Computed properties of W2Co3Cu3 (R32)

This crystal was modelled from W2Co3Ni3 (R32) by replacing Ni by Cu.

VASP relaxed the cell in r2SCAN, with PBE PAW potentials (Co, Cu, W_sv), a 500 eV cutoff, Gaussian smearing of 0.1 eV. A copy was also relaxed with PBEsol (VASP) and the machine-learned potential SevenNet-0.

Computing times, on virtual CPUs of a shared AMD EPYC server
Method | k-points | One run
r2SCAN (VASP) | 8×8×8 | not given
r2SCAN (GPAW) | 8×8×8 | 3.6 min on 8 CPUs
PBEsol (VASP) | 8×8×8 | not given
LAK (VASP) | 8×8×8 | not given
TASK (VASP) | 8×8×8 | not given
SevenNet-0 | n/a | under 1 s on 1 CPU
One run is the wall time to compute the 8-atom cell from scratch, at fixed geometry with those k-points, plus any analysis of its bands, orbitals and charges, which differs between methods.

The properties listed below are for a state with no moment on Co. The density of states is a broadened average over interpolated bands, and can be 20% or more from the value at the Fermi level itself.

The crystal is trigonal (R32). Its primitive cell in extended XYZ format, in Å:
8
Lattice="3.3904 -1.9575 2.4261 0 3.9149 2.4261 -3.3904 -1.9575 2.4261" pbc="T T T"
Co 1.031 2.13 2.426
Co -2.36 -0.173 2.426
Co 1.329 -1.957 2.426
Cu -0.812 1.407 3.639
Cu -0.812 -1.407 3.639
Cu 1.625 0 3.639
W 0 0 1.478
W 0 0 5.8

At 0 K, SevenNet-0 finds it unstable, with imaginary vibration in a supercell of 64 atoms (down to 28i cm⁻¹). In r2SCAN it is unstable against its elements.

Formation energy (eV/atom): r2SCAN gives 0.285, PBEsol gives 0.147, SevenNet-0 gives 0.170
Volume per atom (Å³): r2SCAN gives 12.08, PBEsol gives 11.94, SevenNet-0 gives 12.54
Bulk modulus (GPa): SevenNet-0 gives 192
Density of states within 0.4 eV of E_F (states/eV per atom): r2SCAN gives 0.61, PBEsol gives 0.64

It has no band gap in r2SCAN, and the states at the Fermi level are mainly Co d and W d.